Tetragonal Ba4HfZrSi4O16 from first principles

This crystal was modelled from Ba2TiSi2O8 (P4bm) by replacing Ti by Hf, then replacing 50% of the Hf by Zr in an ordered pattern.

Method
LDA: plane-wave DFT (GPAW), gave the structure
SevenNet-0: machine-learned potential, relaxed for itself

Computing times, on virtual CPUs of a shared server
Method | k-points | One run
LDA (GPAW) | 3×3×4 | 8.9 min on 8 CPUs
SevenNet-0 | n/a | under 1 s on 1 CPU
One run is the wall time to compute the 26-atom cell from scratch, at fixed geometry with those k-points, plus any analysis of its bands, orbitals and charges, which differs between methods.

Structure
data_Ba4HfZrSi4O16
_symmetry_space_group_name_H-M 'P4'
_symmetry_Int_Tables_number 75
_cell_length_a 8.697
_cell_length_b 8.697
_cell_length_c 5.028
_cell_angle_alpha 90
_cell_angle_beta 90
_cell_angle_gamma 90
loop_
_atom_site_label
_atom_site_fract_x
_atom_site_fract_y
_atom_site_fract_z
O1 0.5 0.5 0.1715
O2 0 0 0.165
O3 0.0732 0.2129 0.6503
O4 0.2869 0.4224 0.652
O5 0 0.5 0.6384
O6 0.1238 0.3766 0.1961
Si1 0.1249 0.3745 0.5134
Zr1 0.5 0.5 0.5361
Hf1 0 0 0.5358
Ba1 0.325 0.1727 0.995

Ba has 8 O at 2.69 to 2.96 Å; Hf has 5 O at 1.86 to 2.04 Å; Zr has 5 O at 1.83 to 2.06 Å.

Stability
At 0 K, SevenNet-0 finds almost no stiffness against one strain.

Properties
Property | LDA | SevenNet-0
Band gap (eV) | 4.32 | n/a
Formation energy (eV/atom) | −3.364 | −3.114
Volume per atom (Å³) | 14.63 | 15.88
Harmonic-mean electron mass (m_e) | 0.502 | n/a
Harmonic-mean hole mass (m_e) | 2.71 | n/a

In LDA the gap is indirect; the valence edge is mainly O p.